Crystal record: Sn2CdTeS2 (Cmcm)

This crystal was built from Sn2HgS3 (Imm2) by replacing Hg by Cd, then rearranging the Sn and Cd atoms into a pattern of space group I4mm, then replacing 33.3% of the S by Te in an ordered pattern.

Method
Structure relaxed by r2SCAN in our DFT code. Relaxed separately: the hybrid HSE06 (our DFT code), PBEsol (our DFT code) and the machine-learned potential PET-OMat-S.

Computing times, on virtual CPUs of a shared AMD EPYC server
Method | k-points | One run
r2SCAN (our DFT code) | 6×6×6 | 2.5 min on 1 CPU
PBEsol (our DFT code) | 6×6×6 | 1.7 min on 1 CPU
OFR2 (VASP) | 6×6×6 | not given
r2SCAN+SOC (our DFT code) | 6×6×6 | 81 s on 4 CPUs
HSE06 (our DFT code) | 6×6×6 | 80 s on 16 CPUs
HISS (our DFT code) | 6×6×6 | 86 s on 16 CPUs
PET-OMat-S | n/a | under 1 s on 1 CPU
One run is the wall time to compute the 12-atom cell from scratch, at fixed geometry with those k-points, plus any analysis of its bands, orbitals and charges, which differs between methods.

A machine-learned potential finds that this structure, once disturbed, distorts and gains at least 51 meV per atom. The formation energy's elemental references include the S8 molecule. HSE06 tends to make a metal's bands too wide and its moments too large, so a GGA is often nearer to measurement. The density of states is a broadened average over interpolated bands, and can be 20% or more from the value at the Fermi level itself.

Structure
Orthorhombic, Cmcm (No. 63), with a = 6.078 Å, b = 17.396 Å, c = 6.063 Å
Te 4c (0, 0.0916, 1/4)
S 4c (0, 0.4015, 1/4), 4c (0, 0.7462, 1/4)
Sn 4c (0, 0.5939, 1/4), 4c (0, 0.1007, 3/4)
Cd 4c (0, 0.2563, 1/4)

Stability
At 0 K, PET-OMat-S finds it unstable, with imaginary vibration at the zone centre (down to 116i cm⁻¹).

Properties
Property | r2SCAN | HSE06 | PBEsol | PET-OMat-S
Formation energy (eV/atom) | −0.385 | −0.340 | −0.351 | −0.337
Volume per atom (Å³) | 26.71 | 26.83 | 25.40 | 27.17
Density of states within 0.4 eV of E_F (states/eV per atom) | 0.08 | 0.05 | 0.15 | n/a

It has no band gap in r2SCAN. It has none in HSE06 either.